Relaxed structures: W4S5Se3

The amount of Sb in W4S5Se3 was varied, by putting it in place of one W atom (site 2 of 4) in cells of 24 and 12 atoms. In each cell the atoms and the lattice relaxed.

W4S5Se3 (Cm), relaxed in r2SCAN+D3(BJ) (VASP):
{"group": "Cm", "cell": {"a": 25.956, "b": 3.216, "c": 5.568, "beta": 102.37}, "sites": [["S", "2a", 0.0629, 0.5, 0.23], ["S", "2a", 0.3145, 0.5, 0.1477], ["S", "2a", 0.3145, 0, 0.6477], ["S", "2a", 0.4364, 0, 0.7699], ["S", "2a", 0.4365, 0.5, 0.269], ["Se", "2a", 0.0565, 0, 0.7233], ["Se", "2a", 0.1899, 0, 0.8563], ["Se", "2a", 0.1911, 0.5, 0.3583], ["W", "2a", 0.1234, 0.5, 0.9597], ["W", "2a", 0.1234, 0, 0.4541], ["W", "2a", 0.3754, 0, 0.042], ["W", "2a", 0.3755, 0.5, 0.5419]]}

Sb substituting for W (site 2 of 4) in W4S5Se3 (Cm), 12.5% Sb, spin-polarized, relaxed in r2SCAN+D3(BJ) (VASP):
24
Lattice="-1.183 3.3014 5.5695 1.1826 3.3002 -5.5688 -11.6839 -1.6504 -5.3938" pbc="T T T"
S -9.33 1.65 -8.775
W -8.238 1.65 -6.6
S -9.921 -0.001 -5.985
S -9.922 3.301 -5.985
Se -3.751 1.555 -5.681
S -6.948 3.301 -5.357
Sb -2.187 3.299 -4.434
W -8.828 0 -3.814
W -8.828 3.301 -3.814
S -10.514 1.651 -3.206
Se -4.22 0 -2.831
Se -4.298 3.301 -2.768
S -7.537 1.65 -2.571
S -7.537 4.951 -2.571
Se -0.983 3.301 -2.054
W -2.843 1.679 -1.524
W -2.843 4.924 -1.524
W -9.42 1.651 -1.031
Se -4.933 1.744 -0.11
S -8.13 3.301 0.213
S -1.679 1.767 0.571
S -1.678 4.834 0.571
W -3.413 3.301 1.15
Se -2.228 3.302 3.414

Sb substituting for W (site 2 of 4) in W4S5Se3 (Cm), 12.5% Sb, spin-polarized, relaxed in PBE+D3(BJ) (VASP):
24
Lattice="-1.1761 3.2805 5.5339 1.1762 3.2794 -5.5332 -11.4465 -1.6408 -5.3228" pbc="T T T"
S -9.17 1.639 -8.697
W -8.062 1.639 -6.53
S -9.757 -0.001 -5.924
S -9.758 3.28 -5.924
Se -3.725 1.552 -5.644
S -6.76 3.279 -5.29
Sb -2.111 3.277 -4.374
W -8.649 0 -3.761
W -8.649 3.28 -3.761
S -10.347 1.64 -3.163
Se -4.18 0 -2.812
Se -4.281 3.28 -2.753
S -7.343 1.64 -2.522
S -7.342 4.92 -2.521
Se -0.889 3.28 -2.008
W -2.791 1.676 -1.504
W -2.791 4.883 -1.504
W -9.237 1.64 -0.997
Se -4.901 1.727 -0.11
S -7.933 3.28 0.244
S -1.585 1.764 0.574
S -1.584 4.795 0.574
W -3.352 3.28 1.141
Se -2.16 3.28 3.401

Sb substituting for W (site 2 of 4) in W4S5Se3 (Cm), 25% Sb, relaxed in r2SCAN+D3(BJ) (VASP):
12
Lattice="0 3.2817 0 -1.2429 0 5.7331 11.7066 -1.6408 5.4314" pbc="T T T"
W 2.841 1.641 1.663
S 1.157 0 2.305
S 4.107 0 2.944
W 2.218 0 4.529
Se 6.706 0 5.229
S 0.535 1.641 5.172
S 3.482 1.641 5.811
S 10.158 0 5.902
Sb 8.349 1.641 6.527
Se 6.191 1.641 8.319
Se 9.434 1.641 9.017
W 7.604 0 9.567

Sb substituting for W (site 2 of 4) in W4S5Se3 (Cm), 25% Sb, relaxed in PBE+D3(BJ) (VASP):
12
Lattice="0 3.2406 0 -1.2282 0 5.6963 11.5526 -1.6203 5.3933" pbc="T T T"
W 2.797 1.62 1.653
S 1.099 0 2.289
S 4.082 0 2.933
W 2.18 0 4.5
Se 6.505 0 5.147
S 0.483 1.62 5.139
S 3.461 1.62 5.781
S 10.108 0 5.862
Sb 8.268 1.62 6.493
Se 6.084 1.62 8.239
Se 9.373 1.62 8.978
W 7.506 0 9.523
